Relaxed structures: In3Ga3Al2Sb8

In In3Ga3Al2Sb8, one Ga atom in 9 (site 1 of 3) was replaced by Si, Ge or Pb. All runs used one cell of 48 atoms, in which the atoms and the lattice relaxed.

In3Ga3Al2Sb8 (Cm), relaxed in r2SCAN:
{"group": "Cm", "cell": {"a": 7.713, "b": 4.454, "c": 29.28, "beta": 95.02}, "sites": [["Al", "2a", 0.2488, 0.5, 0.2465], ["Al", "2a", 0.251, 0, 0.7531], ["Ga", "2a", 0.1247, 0.5, 0.8739], ["Ga", "2a", 0.3776, 0.5, 0.6327], ["Ga", "2a", 0.4979, 0.5, 0.9937], ["In", "2a", 0.0023, 0.5, 0.5068], ["In", "2a", 0.1247, 0, 0.3741], ["In", "2a", 0.3736, 0, 0.1206], ["Sb", "2a", 0.0282, 0, 0.0845], ["Sb", "2a", 0.0346, 0.5, 0.6038], ["Sb", "2a", 0.155, 0.5, 0.965], ["Sb", "2a", 0.1569, 0, 0.4706], ["Sb", "2a", 0.2793, 0.5, 0.3378], ["Sb", "2a", 0.2816, 0, 0.8449], ["Sb", "2a", 0.4059, 0, 0.2177], ["Sb", "2a", 0.408, 0.5, 0.7242]]}

In3Ga3Al2Sb8 (Cm), relaxed in PBEsol:
{"group": "Cm", "cell": {"a": 7.682, "b": 4.437, "c": 29.169, "beta": 95.01}, "sites": [["Al", "2a", 0.2488, 0.5, 0.2465], ["Al", "2a", 0.251, 0, 0.753], ["Ga", "2a", 0.1246, 0.5, 0.8735], ["Ga", "2a", 0.3775, 0.5, 0.6325], ["Ga", "2a", 0.4978, 0.5, 0.9933], ["In", "2a", 0.0025, 0.5, 0.5075], ["In", "2a", 0.1249, 0, 0.3745], ["In", "2a", 0.3736, 0, 0.1206], ["Sb", "2a", 0.0281, 0, 0.0843], ["Sb", "2a", 0.0346, 0.5, 0.6042], ["Sb", "2a", 0.1549, 0.5, 0.9647], ["Sb", "2a", 0.1569, 0, 0.4708], ["Sb", "2a", 0.2793, 0.5, 0.338], ["Sb", "2a", 0.2816, 0, 0.8449], ["Sb", "2a", 0.4058, 0, 0.2177], ["Sb", "2a", 0.408, 0.5, 0.724]]}

Si substituting for Ga (site 1 of 3) in In3Ga3Al2Sb8 (Cm), 1 in 9, relaxed in r2SCAN:
48
Lattice="-6.7035 3.8661 0.0012 6.7072 3.8724 -0.0024 -2.2279 -1.2863 -29.0735" pbc="T T T"
Sb 4.475 2.584 -26.68
Sb -4.463 2.581 -26.606
Sb 0.008 2.583 -26.607
In -2.228 1.291 -25.573
In 2.242 1.294 -25.571
In 0.008 5.164 -25.575
Sb -2.23 1.282 -22.743
Sb 2.248 1.298 -22.741
Sb -0.001 5.166 -22.744
Al 0.008 0.005 -21.901
Al -2.228 3.867 -21.902
Al 2.239 3.875 -21.903
Sb 0.007 0.004 -19.244
Sb -2.229 3.867 -19.245
Sb 2.238 3.874 -19.246
In -4.464 2.58 -18.183
In 0.006 2.583 -18.184
In 4.476 2.584 -18.195
Sb -4.466 2.579 -15.372
Sb 0.004 2.582 -15.373
Sb 4.474 2.583 -15.381
In -2.23 1.289 -14.323
In 2.241 1.294 -14.324
In 0.005 5.163 -14.324
Sb -2.232 1.289 -11.495
Sb 2.239 1.293 -11.497
Sb 0.004 5.161 -11.497
Ga 0.004 0.002 -10.692
Ga -2.23 3.869 -10.698
Ga 2.24 3.872 -10.699
Sb 0.003 0.002 -8.01
Sb -2.231 3.869 -8.019
Sb 2.239 3.872 -8.02
Al -4.463 2.578 -7.187
Al 0.005 2.584 -7.188
Al 4.473 2.582 -7.192
Sb -4.458 2.574 -4.496
Sb 0.004 2.59 -4.497
Sb 4.465 2.578 -4.503
Ga -2.216 1.28 -3.707
Ga 2.225 1.285 -3.706
Ga 0.004 5.179 -3.709
Sb -2.226 1.278 -1.024
Sb 2.233 1.289 -1.023
Sb -0.003 5.171 -1.025
Si 0.001 0.001 -0.222
Ga -2.229 3.868 -0.169
Ga 2.239 3.874 -0.171

Si substituting for Ga (site 1 of 3) in In3Ga3Al2Sb8 (Cm), 1 in 9, relaxed in PBEsol:
48
Lattice="-6.6746 3.8482 0.0021 6.6792 3.8563 -0.0041 -2.2129 -1.2776 -28.9327" pbc="T T T"
Sb -4.438 2.573 -26.475
Sb 0.014 2.574 -26.477
Sb 4.46 2.575 -26.547
In -2.212 1.288 -25.447
In 2.238 1.292 -25.444
In 0.014 5.145 -25.449
Sb -2.216 1.278 -22.632
Sb 2.244 1.296 -22.629
Sb 0.003 5.146 -22.634
Al 0.014 0.008 -21.796
Al -2.213 3.851 -21.797
Al 2.234 3.862 -21.799
Sb 0.011 0.006 -19.146
Sb -2.216 3.851 -19.147
Sb 2.232 3.86 -19.149
In -4.441 2.57 -18.09
In 0.01 2.574 -18.092
In 4.461 2.576 -18.106
Sb -4.444 2.568 -15.294
Sb 0.007 2.571 -15.296
Sb 4.457 2.573 -15.306
In -2.218 1.283 -14.252
In 2.234 1.29 -14.253
In 0.007 5.142 -14.254
Sb -2.221 1.283 -11.44
Sb 2.231 1.288 -11.441
Sb 0.005 5.139 -11.442
Ga -2.218 3.853 -10.654
Ga 2.232 3.857 -10.656
Ga 0.006 0.003 -10.645
Sb 0.005 0.003 -7.973
Sb -2.219 3.853 -7.985
Sb 2.231 3.856 -7.987
Al -4.441 2.567 -7.156
Al 0.007 2.575 -7.158
Al 4.455 2.572 -7.165
Sb -4.436 2.562 -4.474
Sb 0.005 2.581 -4.476
Sb 4.446 2.567 -4.484
Ga -2.203 1.273 -3.693
Ga 2.216 1.279 -3.691
Ga 0.006 5.16 -3.695
Sb -2.211 1.267 -1.02
Sb 2.219 1.281 -1.019
Sb -0.003 5.156 -1.023
Si 0.002 0.001 -0.217
Ga -2.218 3.85 -0.17
Ga 2.23 3.859 -0.172

Ge substituting for Ga (site 1 of 3) in In3Ga3Al2Sb8 (Cm), 1 in 9, relaxed in r2SCAN:
48
Lattice="-6.7076 3.8719 0.0009 6.7083 3.8731 -0.0018 -2.2303 -1.2877 -29.1099" pbc="T T T"
Sb 4.476 2.585 -26.658
Sb -4.466 2.584 -26.637
Sb 0.006 2.585 -26.638
In -2.23 1.299 -25.592
In 2.236 1.291 -25.592
In 0.011 5.164 -25.593
Sb -2.232 1.288 -22.76
Sb 2.244 1.296 -22.76
Sb 0 5.168 -22.761
Al 0.006 0.003 -21.922
Al -2.231 3.873 -21.922
Al 2.239 3.876 -21.923
Sb 0.005 0.003 -19.263
Sb -2.232 3.873 -19.263
Sb 2.238 3.876 -19.263
In -4.468 2.584 -18.207
In 0.004 2.584 -18.208
In 4.476 2.584 -18.213
Sb -4.469 2.583 -15.394
Sb 0.003 2.583 -15.395
Sb 4.475 2.584 -15.399
In -2.233 1.291 -14.347
In 2.24 1.293 -14.348
In 0.002 5.165 -14.347
Sb -2.235 1.292 -11.518
Sb 2.239 1.293 -11.519
Sb 0.002 5.163 -11.519
Ga 0.002 0.001 -10.709
Ga -2.234 3.873 -10.707
Ga 2.238 3.874 -10.708
Sb 0.002 0.001 -8.033
Sb -2.234 3.873 -8.031
Sb 2.238 3.874 -8.032
Al -4.471 2.583 -7.202
Al 0.002 2.582 -7.202
Al 4.475 2.584 -7.204
Sb -4.471 2.582 -4.515
Sb 0.001 2.582 -4.515
Sb 4.473 2.582 -4.517
Ga -2.232 1.289 -3.715
Ga 2.234 1.29 -3.715
Ga 0.001 5.168 -3.716
Sb -2.282 1.317 -1.039
Sb 2.283 1.318 -1.039
Sb 0 5.111 -1.04
Ge 0 0 -0.232
Ga -2.234 3.873 -0.168
Ga 2.237 3.874 -0.169

Ge substituting for Ga (site 1 of 3) in In3Ga3Al2Sb8 (Cm), 1 in 9, relaxed in PBEsol:
48
Lattice="-6.6782 3.8544 0.0015 6.6794 3.8563 -0.003 -2.2168 -1.2799 -28.9718" pbc="T T T"
Sb -4.443 2.575 -26.507
Sb 0.01 2.576 -26.508
Sb 4.46 2.575 -26.529
In -2.216 1.295 -25.468
In 2.231 1.288 -25.468
In 0.014 5.144 -25.469
Sb -2.219 1.284 -22.651
Sb 2.238 1.292 -22.651
Sb 0.003 5.147 -22.652
Al 0.009 0.005 -21.819
Al -2.218 3.857 -21.819
Al 2.232 3.861 -21.821
Sb 0.008 0.005 -19.167
Sb -2.22 3.856 -19.167
Sb 2.231 3.86 -19.169
In -4.446 2.573 -18.117
In 0.007 2.574 -18.118
In 4.46 2.575 -18.126
Sb -4.448 2.572 -15.319
Sb 0.004 2.572 -15.32
Sb 4.457 2.573 -15.325
In -2.222 1.286 -14.278
In 2.232 1.289 -14.279
In 0.004 5.143 -14.279
Sb -2.225 1.286 -11.464
Sb 2.23 1.288 -11.466
Sb 0.003 5.141 -11.465
Ga 0.003 0.002 -10.664
Ga -2.223 3.857 -10.663
Ga 2.23 3.857 -10.665
Sb 0.003 0.002 -7.998
Sb -2.223 3.857 -7.997
Sb 2.229 3.857 -7.998
Al -4.45 2.572 -7.171
Al 0.003 2.571 -7.172
Al 4.456 2.573 -7.174
Sb -4.449 2.57 -4.493
Sb 0.002 2.572 -4.494
Sb 4.453 2.571 -4.496
Ga -2.22 1.283 -3.7
Ga 2.224 1.284 -3.7
Ga 0.002 5.147 -3.702
Sb -2.269 1.309 -1.035
Sb 2.271 1.311 -1.035
Sb 0 5.091 -1.036
Ge 0.001 0 -0.231
Ga -2.223 3.855 -0.167
Ga 2.228 3.858 -0.168

Pb substituting for Ga (site 1 of 3) in In3Ga3Al2Sb8 (Cm), 1 in 9, relaxed in r2SCAN:
48
Lattice="-6.734 3.8878 0.0008 6.7341 3.8879 -0.0016 -2.2393 -1.2929 -29.2119" pbc="T T T"
Sb -4.484 2.595 -26.72
Sb 0.005 2.595 -26.721
Sb 4.494 2.595 -26.54
In -2.24 1.34 -25.623
In 2.214 1.278 -25.624
In 0.04 5.166 -25.624
Sb -2.241 1.309 -22.788
Sb 2.24 1.293 -22.788
Sb 0.014 5.18 -22.789
Al -0.001 -0.001 -21.959
Al -2.241 3.896 -21.957
Al 2.254 3.887 -21.958
Sb 0 0 -19.298
Sb -2.241 3.894 -19.296
Sb 2.252 3.888 -19.297
In -4.486 2.594 -18.259
In 0.004 2.593 -18.26
In 4.493 2.594 -18.246
Sb -4.488 2.594 -15.442
Sb 0.003 2.591 -15.443
Sb 4.494 2.594 -15.433
In -2.244 1.301 -14.401
In 2.247 1.298 -14.402
In 0.005 5.181 -14.402
Sb -2.246 1.299 -11.571
Sb 2.248 1.298 -11.572
Sb 0.002 5.181 -11.572
Ga 0.001 0.001 -10.78
Ga -2.243 3.889 -10.761
Ga 2.247 3.889 -10.762
Sb 0.001 0.001 -8.108
Sb -2.243 3.889 -8.08
Sb 2.246 3.889 -8.081
Al -4.497 2.598 -7.268
Al 0.002 2.582 -7.269
Al 4.5 2.598 -7.269
Sb -4.507 2.603 -4.58
Sb 0.001 2.571 -4.581
Sb 4.508 2.603 -4.581
Ga -2.27 1.311 -3.786
Ga 2.271 1.311 -3.786
Ga 0.001 5.155 -3.787
Sb -2.446 1.412 -1.115
Sb 2.446 1.412 -1.115
Sb 0 4.952 -1.115
Pb 0 0 -0.244
Ga -2.244 3.888 -0.165
Ga 2.245 3.888 -0.166

Pb substituting for Ga (site 1 of 3) in In3Ga3Al2Sb8 (Cm), 1 in 9, relaxed in PBEsol:
48
Lattice="-6.7039 3.8702 0.0014 6.7042 3.8707 -0.0028 -2.2257 -1.285 -29.0683" pbc="T T T"
Sb -4.46 2.585 -26.585
Sb 0.009 2.585 -26.586
Sb 4.477 2.585 -26.409
In -2.226 1.336 -25.494
In 2.208 1.275 -25.494
In 0.044 5.145 -25.495
Sb -2.228 1.305 -22.674
Sb 2.233 1.289 -22.674
Sb 0.017 5.159 -22.675
Al 0.001 0.001 -21.852
Al -2.227 3.881 -21.851
Al 2.248 3.871 -21.852
Sb 0.002 0.001 -19.199
Sb -2.229 3.879 -19.197
Sb 2.245 3.871 -19.198
In -4.464 2.584 -18.167
In 0.006 2.583 -18.168
In 4.476 2.584 -18.153
Sb -4.467 2.584 -15.365
Sb 0.004 2.58 -15.366
Sb 4.476 2.584 -15.354
In -2.233 1.297 -14.329
In 2.239 1.293 -14.331
In 0.007 5.158 -14.331
Sb -2.235 1.294 -11.514
Sb 2.24 1.293 -11.515
Sb 0.004 5.158 -11.515
Ga 0.002 0.001 -10.735
Ga -2.232 3.873 -10.714
Ga 2.238 3.872 -10.715
Sb 0.002 0.001 -8.073
Sb -2.232 3.872 -8.043
Sb 2.238 3.872 -8.044
Al -4.476 2.587 -7.237
Al 0.003 2.571 -7.238
Al 4.481 2.587 -7.239
Sb -4.485 2.591 -4.558
Sb 0.001 2.561 -4.559
Sb 4.487 2.591 -4.559
Ga -2.257 1.304 -3.772
Ga 2.259 1.304 -3.772
Ga 0.002 5.135 -3.773
Sb -2.432 1.405 -1.112
Sb 2.432 1.404 -1.112
Sb 0.001 4.933 -1.113
Pb 0 0 -0.242
Ga -2.233 3.871 -0.162
Ga 2.236 3.871 -0.163
